Trigonal La6Li6BiSb7 from first principles

La6Li6BiSb7 was derived from La3Cu3Bi4 (I-43d) by replacing Cu by Li, then replacing 87.5% of the Bi by Sb in an ordered pattern.

VASP relaxed the cell in PBEsol, with PBE PAW potentials (Li_sv, Sb, La, Bi_d), a 520 eV cutoff, Gaussian smearing of 0.02 eV, at least 30 steps in each loop of a response to a field. That geometry also served for the hybrid HSE06 (VASP). A copy was also relaxed with the machine-learned potential MACE-MPA-0.

Computing times, on virtual CPUs of a shared Intel Xeon server
Method | k-points | One run
PBEsol (VASP) | 3×3×3 | 9.1 min on 4 CPUs
HSE06 (VASP) | 2×2×2 | 3.7 min on 16 CPUs
MACE-MPA-0 | n/a | 1 s on 1 CPU
One run is the wall time to compute the 20-atom cell from scratch, at fixed geometry with those k-points, plus any analysis of its bands, orbitals and charges, which differs between methods.

Spin-orbit coupling is left out of the properties listed below, though the crystal holds Bi and Sb.

The crystal is trigonal, R3 (No. 146, hexagonal axes), with a = 14.027 Å, c = 8.572 Å. Its sites are Li 9b (0.0413, 0.2095, 0.582), 9b (0.1666, 0.2076, 0.083); La 9b (0.4984, 0.1237, 0.252), 9b (0.2095, 0.1679, 0.416); Sb 9b (0.0637, 0.2815, 0.282), 9b (0.3853, 0.2700, 0.114), 3a (0, 0, 0.155); Bi 3a (0, 0, 0.659).

Band gap (eV): PBEsol gives 0.33, HSE06 gives 0.68
Formation energy (eV/atom): PBEsol gives −0.887, MACE-MPA-0 gives −0.849
Volume per atom (Å³): PBEsol gives 24.35, MACE-MPA-0 gives 25.95
Bulk modulus (GPa): MACE-MPA-0 gives 38

In PBEsol the gap is nearly direct; the conduction edge is mainly La d.

At 0 K, MACE-MPA-0 finds no imaginary vibration at the zone centre.